Computed properties of Mg5AlIn (C2/m)

Mg5AlIn was modelled from Mg5In2 (C2/m) by replacing 50% of the In by Al in an ordered pattern.

How was it computed?
The geometry is from PBE (VASP, 450 eV cutoff) under symmetry constraints. Values from the machine-learned potential PET-MAD-S 1.6 follow a separate relaxation.

Computing times, on virtual CPUs of a shared server
Method | k-points | One run
PBE (VASP) | 6×6×5 | 3.4 min on 2 CPUs
r2SCAN (VASP) | 6×6×5 | 6 min on 6 CPUs
PET-MAD-S 1.6 | n/a | under 1 s on 1 CPU
One run is the wall time to compute the 14-atom cell from scratch, at fixed geometry with those k-points, plus any analysis of its bands, orbitals and charges, which differs between methods.

The density of states is a broadened average over interpolated bands, and can be 20% or more from the value at the Fermi level itself.

Where are the atoms?
{"space_group": "C2/m (No. 12)", "abc_angstrom": [15.599, 6.143, 7.353], "angles": [90, 116.98, 90], "sites": [["Mg", "4i", 0.4101, 0, 0.0682], ["Mg", "4i", 0.0829, 0, 0.2441], ["Mg", "4h", 0, 0.2538, 0.5], ["Mg", "8j", 0.2677, 0.2504, 0.2952], ["Al", "4i", 0.6155, 0, 0.3457], ["In", "4i", 0.8683, 0, 0.1037]]}

What does the calculation predict?
Property | PBE | PET-MAD-S 1.6
Formation energy (eV/atom) | −0.036 | −0.064
Volume per atom (Å³) | 22.43 | 21.99
Bulk modulus (GPa) | n/a | 45
Density of states within 0.4 eV of E_F (states/eV per atom) | 0.38 | n/a

It has no band gap in PBE.

What is known of its stability?
At 0 K, PET-MAD-S 1.6 finds no imaginary vibration at the zone centre.